Relaxed structures: CuSi2P3

In CuSi2P3, a fraction x of the Cu atoms was replaced by Ag. Every composition used one cell of 12 atoms with 2 of these sites, and the atoms and the lattice relaxed.

CuSi2P3 (Cm), relaxed in r2SCAN (our DFT code):
{"group": "Cm", "cell": {"a": 6.432, "b": 11.031, "c": 3.683, "beta": 124.93}, "sites": [["Cu", "2a", 0.001, 0, 0.0018], ["P", "2a", 0.2532, 0.5, 0.254], ["P", "4b", 0.2516, 0.1664, 0.2512], ["Si", "4b", 0.0106, 0.3367, 0.0103]]}

CuSi2P3 (Cm), relaxed in PBEsol (our DFT code):
{"group": "Cm", "cell": {"a": 6.402, "b": 11.004, "c": 3.679, "beta": 125.07}, "sites": [["Cu", "2a", 0.4998, 0.5, 0.9997], ["P", "2a", 0.2567, 0.5, 0.2565], ["P", "4b", 0.2506, 0.1653, 0.2507], ["Si", "4b", 0.0105, 0.3364, 0.0106]]}

CuSi2P3 (Cm), relaxed in SOGGA (VASP):
{"group": "Cm", "cell": {"a": 6.383, "b": 10.977, "c": 3.666, "beta": 125.04}, "sites": [["Cu", "2a", 0, 0, 0.9998], ["P", "2a", 0.2566, 0.5, 0.2564], ["P", "4b", 0.2505, 0.1653, 0.2507], ["Si", "4b", 0.0105, 0.3364, 0.0106]]}

CuSi2P3 (Cm), relaxed in r2SCAN+D4 (our DFT code):
{"group": "Cm", "cell": {"a": 6.408, "b": 10.993, "c": 3.669, "beta": 124.93}, "sites": [["Cu", "2a", 0.0012, 0, 0.0023], ["P", "2a", 0.2537, 0.5, 0.2547], ["P", "4b", 0.2515, 0.1663, 0.2509], ["Si", "4b", 0.0105, 0.3367, 0.0101]]}

CuSi2P3 (Cm), relaxed in r2SCANh (our DFT code):
{"group": "Cm", "cell": {"a": 6.431, "b": 11.025, "c": 3.673, "beta": 124.83}, "sites": [["Cu", "2a", 0.0018, 0, 0.0021], ["P", "2a", 0.2515, 0.5, 0.2518], ["P", "4b", 0.2519, 0.167, 0.2518], ["Si", "4b", 0.0108, 0.3368, 0.0107]]}

CuSi2P3 (Cm), relaxed in vdW-DF-C09 (SIESTA):
{"group": "Cm", "cell": {"a": 6.452, "b": 11.086, "c": 3.703, "beta": 125.02}, "sites": [["Cu", "2a", 0.4996, 0.5, 0.9995], ["P", "2a", 0.2576, 0.5, 0.2575], ["P", "4b", 0.2502, 0.1652, 0.2503], ["Si", "4b", 0.0106, 0.3365, 0.0106]]}

CuAgSi4P6 (Cm), relaxed in SOGGA (VASP):
{"group": "Cm", "cell": {"a": 6.484, "b": 11.107, "c": 6.483, "beta": 110.7}, "sites": [["Ag", "2a", 0.4978, 0.5, 0.0006], ["Cu", "2a", 0.4974, 0, 0.505], ["P", "2a", 0.3675, 0.5, 0.6047], ["P", "2a", 0.3934, 0, 0.1349], ["P", "4b", 0.3671, 0.3239, 0.1304], ["P", "4b", 0.3748, 0.1656, 0.6272], ["Si", "4b", 0.4945, 0.163, 0.0044], ["Si", "4b", 0.4961, 0.3339, 0.5048]]}

CuAgSi4P6 (Cm), relaxed in r2SCAN+D4 (our DFT code):
{"group": "Cm", "cell": {"a": 6.521, "b": 11.139, "c": 6.522, "beta": 111.16}, "sites": [["Ag", "2a", 0.4961, 0.5, 0.0036], ["Cu", "2a", 0.4984, 0, 0.5053], ["P", "2a", 0.3713, 0.5, 0.604], ["P", "2a", 0.3957, 0, 0.1324], ["P", "4b", 0.3654, 0.3218, 0.1309], ["P", "4b", 0.3747, 0.1666, 0.627], ["Si", "4b", 0.4938, 0.1625, 0.0043], ["Si", "4b", 0.4959, 0.3344, 0.5046]]}

CuAgSi4P6 (Cm), relaxed in r2SCANh (our DFT code):
{"group": "Cm", "cell": {"a": 6.545, "b": 11.17, "c": 6.544, "beta": 111.38}, "sites": [["Ag", "2a", 0.4942, 0.5, 0.0032], ["Cu", "2a", 0.4976, 0, 0.5046], ["P", "2a", 0.3722, 0.5, 0.6028], ["P", "2a", 0.3948, 0, 0.1299], ["P", "4b", 0.3658, 0.3213, 0.1316], ["P", "4b", 0.3751, 0.1674, 0.6276], ["Si", "4b", 0.494, 0.1624, 0.0048], ["Si", "4b", 0.4963, 0.3347, 0.5051]]}

CuAgSi4P6 (Cm), relaxed in vdW-DF-C09 (SIESTA):
{"group": "Cm", "cell": {"a": 6.562, "b": 11.228, "c": 6.563, "beta": 110.86}, "sites": [["Ag", "2a", 0.4988, 0.5, 0.0012], ["Cu", "2a", 0.4977, 0, 0.5055], ["P", "2a", 0.3678, 0.5, 0.6055], ["P", "2a", 0.3942, 0, 0.1356], ["P", "4b", 0.367, 0.3237, 0.1298], ["P", "4b", 0.3747, 0.1656, 0.6268], ["Si", "4b", 0.4941, 0.1627, 0.0043], ["Si", "4b", 0.4957, 0.3341, 0.5046]]}

AgSi2P3 (Cm), relaxed in r2SCAN (our DFT code):
{"group": "Cm", "cell": {"a": 6.674, "b": 11.322, "c": 3.694, "beta": 123.58}, "sites": [["Ag", "2a", 0.015, 0, 0.0201], ["P", "2a", 0.2148, 0.5, 0.2194], ["P", "4b", 0.2658, 0.1789, 0.263], ["Si", "4b", 0.0087, 0.335, 0.0066]]}

AgSi2P3 (Cm), relaxed in PBEsol (our DFT code):
{"group": "Cm", "cell": {"a": 6.627, "b": 11.27, "c": 3.697, "beta": 123.89}, "sites": [["Ag", "2a", 0.0124, 0, 0.0169], ["P", "2a", 0.2209, 0.5, 0.225], ["P", "4b", 0.2643, 0.1768, 0.2619], ["Si", "4b", 0.0084, 0.3346, 0.0065]]}

AgSi2P3 (Cm), relaxed in SOGGA (VASP):
{"group": "Cm", "cell": {"a": 6.601, "b": 11.236, "c": 3.68, "beta": 123.86}, "sites": [["Ag", "2a", 0.0131, 0, 0.0217], ["P", "2a", 0.2217, 0.5, 0.2293], ["P", "4b", 0.2638, 0.1767, 0.2593], ["Si", "4b", 0.0083, 0.3347, 0.0046]]}

AgSi2P3 (Cm), relaxed in r2SCAN+D4 (our DFT code):
{"group": "Cm", "cell": {"a": 6.649, "b": 11.283, "c": 3.679, "beta": 123.57}, "sites": [["Ag", "2a", 0.0155, 0, 0.0213], ["P", "2a", 0.2153, 0.5, 0.2204], ["P", "4b", 0.2655, 0.1789, 0.2625], ["Si", "4b", 0.0085, 0.335, 0.0061]]}

AgSi2P3 (started in Cm), relaxed in r2SCANh (our DFT code):
{"group": "Imm2", "cell": {"a": 3.687, "b": 11.308, "c": 5.556}, "sites": [["Ag", "2a", 0, 0, 0.9845], ["P", "2b", 0, 0.5, 0.7862], ["P", "4d", 0, 0.1793, 0.7339], ["Si", "4d", 0, 0.335, 0.9915]]}
